Relaxed structures: MgTiO3

Biaxial strain was applied to MgTiO3 in the (001) plane. Positive strain is tensile. Indices refer to the conventional cell of the ordered crystal (C2/m). The atoms and the rest of the lattice relaxed, so that the only stress is the imposed one.

MgTiO3 (C2/m), +1.5% biaxial strain in the (001) plane, relaxed in PBEsol:
{"group": "C2/m", "cell": {"a": 11.333, "b": 2.981, "c": 6.505, "beta": 105.39}, "sites": [["Mg", "4i", 0.1368, 0, 0.8266], ["O", "4i", 0.0164, 0.5, 0.7865], ["O", "4i", 0.1559, 0, 0.5191], ["O", "4i", 0.2016, 0, 0.1527], ["Ti", "4i", 0.1431, 0.5, 0.3218]]}

MgTiO3 (C2/m), +3% biaxial strain in the (001) plane, relaxed in PBEsol:
{"group": "C2/m", "cell": {"a": 11.501, "b": 3.025, "c": 6.445, "beta": 106.15}, "sites": [["Mg", "4i", 0.1326, 0, 0.8221], ["O", "4i", 0.015, 0.5, 0.7818], ["O", "4i", 0.1584, 0, 0.5205], ["O", "4i", 0.1978, 0, 0.1498], ["Ti", "4i", 0.1442, 0.5, 0.3197]]}

MgTiO3 (C2/m), +4.5% biaxial strain in the (001) plane, relaxed in PBEsol:
{"group": "C2/m", "cell": {"a": 11.668, "b": 3.069, "c": 6.366, "beta": 106.52}, "sites": [["Mg", "4i", 0.1245, 0, 0.8165], ["O", "4i", 0.012, 0.5, 0.7748], ["O", "4i", 0.1619, 0, 0.5253], ["O", "4i", 0.1912, 0, 0.1454], ["Ti", "4i", 0.1464, 0.5, 0.318]]}

MgTiO3 (C2/m), +4.5% biaxial strain in the (001) plane, relaxed in r2SCAN:
{"group": "C2/m", "cell": {"a": 11.673, "b": 3.077, "c": 6.358, "beta": 106.38}, "sites": [["Mg", "4i", 0.1229, 0, 0.8158], ["O", "4i", 0.0124, 0.5, 0.7734], ["O", "4i", 0.1623, 0, 0.5273], ["O", "4i", 0.1889, 0, 0.1438], ["Ti", "4i", 0.1461, 0.5, 0.318]]}

MgTiO3 (C2/m), +4.5% biaxial strain in the (001) plane, other dimensions held, relaxed in PBEsol:
{"group": "C2/m", "cell": {"a": 11.667, "b": 3.069, "c": 6.578, "beta": 105.09}, "sites": [["Mg", "4i", 0.1283, 0, 0.8231], ["O", "4i", 0.0116, 0.5, 0.7752], ["O", "4i", 0.1603, 0, 0.523], ["O", "4i", 0.194, 0, 0.1504], ["Ti", "4i", 0.1455, 0.5, 0.3241]]}
